Relaxed structures: ZrSSe

A second layer was laid on a sheet of ZrSSe, in different stackings. The atoms and the in-plane lattice relaxed, and the threefold axis kept the layers from sliding.

A sheet of ZrSSe, two layers, parallel, S over Zr, relaxed in PBE+D3(BJ) (GPAW):
6
Lattice="3.6915 0 0 -1.8457 3.1969 0 0 0 22.0592" pbc="T T F"
S 0 0 6.472
Zr 0 2.131 7.875
Se 1.846 1.066 9.52
S 0 2.131 12.538
Zr 1.846 1.066 13.936
Se 0 0 15.585

A sheet of ZrSSe, two layers, turned 180°, S over S, relaxed in PBE+D3(BJ) (GPAW):
6
Lattice="3.6914 0 0 -1.8457 3.1968 0 0 0 22.0592" pbc="T T F"
S 0 0 6.509
Zr 0 2.131 7.913
Se 1.846 1.066 9.557
S 0 0 12.501
Zr 1.846 1.066 13.899
Se 0 2.131 15.547

A sheet of ZrSSe, two layers, turned 180°, S over Se, relaxed in PBE+D3(BJ) (GPAW):
6
Lattice="3.6896 0 0 -1.8448 3.1953 0 0 0 22.7592" pbc="T T F"
S 0 0 6.623
Zr 0 2.13 8.028
Se 1.845 1.065 9.672
S 1.845 1.065 13.085
Zr 0 2.13 14.485
Se 0 0 16.134

A sheet of ZrSSe, two layers, turned 180°, S over Zr, relaxed in PBE+D3(BJ) (GPAW):
6
Lattice="3.689 0 0 -1.8445 3.1948 0 0 0 22.0592" pbc="T T F"
S 0 0 6.508
Zr 0 2.13 7.912
Se 1.845 1.065 9.558
S 0 2.13 12.499
Zr 0 0 13.9
Se 1.845 1.065 15.55
